Relaxed structures: Zr4GaGeC2

One point defect at a time was put into Zr4GaGeC2: C vacancy; Ge vacancy; Zr interstitial. The perfect cell has 32 atoms. Its lattice was held, and the atoms relaxed.

Zr4GaGeC2 (P-6m2), relaxed in r2SCAN:
{"group": "P-6m2", "cell": {"a": 3.341, "c": 13.882}, "sites": [["C", "2i", "2/3", "1/3", 0.2527], ["Ga", "1a", 0, 0, 0], ["Ge", "1d", "1/3", "2/3", 0.5], ["Zr", "2g", 0, 0, 0.344], ["Zr", "2h", "1/3", "2/3", 0.1619]]}

A neutral C vacancy in Zr4GaGeC2 (P-6m2), 32-atom cell, relaxed in r2SCAN:
{"group": "P3m1", "cell": {"a": 6.683, "c": 13.882}, "sites": [["C", "1a", 0, 0, 0.7461], ["C", "3d", 0.0007, 0.5004, 0.7478], ["C", "3d", 0.0014, 0.5007, 0.2524], ["Ga", "1c", "2/3", "1/3", 0.9987], ["Ga", "3d", 0.1562, 0.3124, 0.0003], ["Ge", "1b", "1/3", "2/3", 0.5012], ["Ge", "3d", 0.3342, 0.1671, 0.5], ["Zr", "1b", "1/3", "2/3", 0.1607], ["Zr", "1b", "1/3", "2/3", 0.8401], ["Zr", "1c", "2/3", "1/3", 0.3439], ["Zr", "1c", "2/3", "1/3", 0.6563], ["Zr", "3d", 0.1671, 0.3343, 0.6559], ["Zr", "3d", 0.1717, 0.3435, 0.3454], ["Zr", "3d", 0.3329, 0.1664, 0.8376], ["Zr", "3d", 0.3452, 0.1726, 0.1607]]}

A neutral C vacancy in Zr4GaGeC2 (P-6m2), 32-atom cell, relaxed in PBEsol:
{"group": "P3m1", "cell": {"a": 6.608, "c": 13.848}, "sites": [["C", "1a", 0, 0, 0.7468], ["C", "3d", 0.0004, 0.5002, 0.7479], ["C", "3d", 0.0011, 0.5005, 0.2523], ["Ga", "1c", "2/3", "1/3", 0.9994], ["Ga", "3d", 0.1596, 0.3191, 0.0002], ["Ge", "1b", "1/3", "2/3", 0.501], ["Ge", "3d", 0.3335, 0.1668, 0.4999], ["Zr", "1b", "1/3", "2/3", 0.1612], ["Zr", "1b", "1/3", "2/3", 0.8392], ["Zr", "1c", "2/3", "1/3", 0.3438], ["Zr", "1c", "2/3", "1/3", 0.6565], ["Zr", "3d", 0.167, 0.334, 0.6562], ["Zr", "3d", 0.1713, 0.3426, 0.3449], ["Zr", "3d", 0.333, 0.1665, 0.8374], ["Zr", "3d", 0.344, 0.172, 0.161]]}

A neutral Ge vacancy in Zr4GaGeC2 (P-6m2), 32-atom cell, relaxed in r2SCAN:
{"group": "P-6m2", "cell": {"a": 6.683, "c": 13.882}, "sites": [["C", "2i", "2/3", "1/3", 0.2567], ["C", "6n", 0.168, 0.336, 0.2557], ["Ga", "1c", "1/3", "2/3", 0], ["Ga", "3j", 0.3416, 0.1708, 0], ["Ge", "3k", 0.5111, 0.0223, 0.5], ["Zr", "2g", 0, 0, 0.1641], ["Zr", "2h", "1/3", "2/3", 0.349], ["Zr", "6n", 0.0007, 0.5003, 0.1645], ["Zr", "6n", 0.3315, 0.1657, 0.3454]]}

A neutral Ge vacancy in Zr4GaGeC2 (P-6m2), 32-atom cell, relaxed in PBEsol:
{"group": "P-6m2", "cell": {"a": 6.608, "c": 13.848}, "sites": [["C", "2i", "2/3", "1/3", 0.2562], ["C", "6n", 0.1678, 0.3356, 0.2555], ["Ga", "1c", "1/3", "2/3", 0], ["Ga", "3j", 0.3377, 0.1688, 0], ["Ge", "3k", 0.5111, 0.0222, 0.5], ["Zr", "2g", 0, 0, 0.1646], ["Zr", "2h", "1/3", "2/3", 0.3484], ["Zr", "6n", 0.0005, 0.5003, 0.1647], ["Zr", "6n", 0.332, 0.166, 0.3451]]}

A neutral Zr interstitial in Zr4GaGeC2 (P-6m2), 32-atom cell, relaxed in r2SCAN:
33
Lattice="6.6825 0 0 -3.3413 5.7872 0 0 0 13.8816" pbc="T T T"
Ga 3.368 0.083 0
Zr 6.114 0.768 0
Ga 1.663 2.236 0
Ga -0.753 3.475 0
Ga 3.387 3.932 0
Zr 3.365 1.955 2.279
Zr 1.647 4.842 2.264
Zr -1.715 4.896 2.286
Zr -0.015 1.978 2.398
C 1.68 1.001 3.591
C 4.992 0.983 3.615
C -0.037 3.917 3.599
C 3.332 3.895 3.578
Zr -0.012 0.027 4.84
Zr 3.328 0.037 4.825
Zr 1.665 2.936 4.814
Zr 4.986 2.931 4.833
Ge 0.003 1.979 6.941
Ge 3.29 1.99 6.941
Ge -1.676 4.844 6.941
Ge 1.654 4.847 6.941
Zr -0.012 0.027 9.042
Zr 4.986 2.931 9.048
Zr 3.328 0.037 9.057
Zr 1.665 2.936 9.068
C 1.68 1.001 10.29
C 4.992 0.983 10.267
C -0.037 3.917 10.282
C 3.332 3.895 10.303
Zr -0.015 1.978 11.484
Zr 3.365 1.955 11.603
Zr 1.647 4.842 11.618
Zr -1.715 4.896 11.596

A neutral Zr interstitial in Zr4GaGeC2 (P-6m2), 32-atom cell, relaxed in PBEsol:
33
Lattice="6.6077 0 0 -3.3039 5.7225 0 0 0 13.8475" pbc="T T T"
Ga 3.312 0.107 0
Zr 6.011 0.766 0
Ga 1.637 2.212 0
Ga -0.701 3.453 0
Ga 3.374 3.886 0
Zr 3.328 1.934 2.274
Zr -1.692 4.838 2.278
Zr 1.626 4.782 2.256
Zr -0.012 1.956 2.386
C 1.662 0.989 3.569
C 4.936 0.969 3.588
C 3.292 3.85 3.556
C -0.038 3.874 3.578
Zr -0.011 0.025 4.815
Zr 3.291 0.036 4.806
Zr 1.644 2.903 4.797
Zr 4.93 2.896 4.813
Ge -0.002 1.951 6.924
Ge 3.258 1.959 6.924
Ge -1.66 4.79 6.924
Ge 1.637 4.799 6.924
Zr -0.011 0.025 9.032
Zr 3.291 0.036 9.041
Zr 4.93 2.896 9.035
Zr 1.644 2.903 9.05
C 1.662 0.989 10.278
C 4.936 0.969 10.26
C 3.292 3.85 10.292
C -0.038 3.874 10.27
Zr -0.012 1.956 11.462
Zr 3.328 1.934 11.574
Zr -1.692 4.838 11.569
Zr 1.626 4.782 11.592
